Relaxed structures: MgGa2O4

In MgGa2O4, every Ga atom was replaced by Al or In. Each began in the structure of MgGa2O4, and the atoms and the lattice relaxed within its symmetry.

MgIn2O4 (Imma), relaxed in PBEsol (VASP):
{"group": "Imma", "cell": {"a": 6.242, "b": 6.362, "c": 8.855}, "sites": [["In", "4b", 0, 0, 0.5], ["In", "4e", 0, 0.25, 0.8684], ["Mg", "4c", 0.25, 0.25, 0.25], ["O", "8h", 0, 0.0251, 0.257], ["O", "8i", 0.2363, 0.25, 0.4877]]}

MgAl2O4 (Imma), held on the lattice of MgGa2O4, relaxed in PBEsol (VASP):
{"group": "Imma", "cell": {"a": 5.826, "b": 5.917, "c": 8.258}, "sites": [["Al", "4b", 0, 0, 0.5], ["Al", "4e", 0, 0.25, 0.8628], ["Mg", "4c", 0.25, 0.25, 0.25], ["O", "8h", 0, 0.0008, 0.2667], ["O", "8i", 0.2349, 0.25, 0.5046]]}
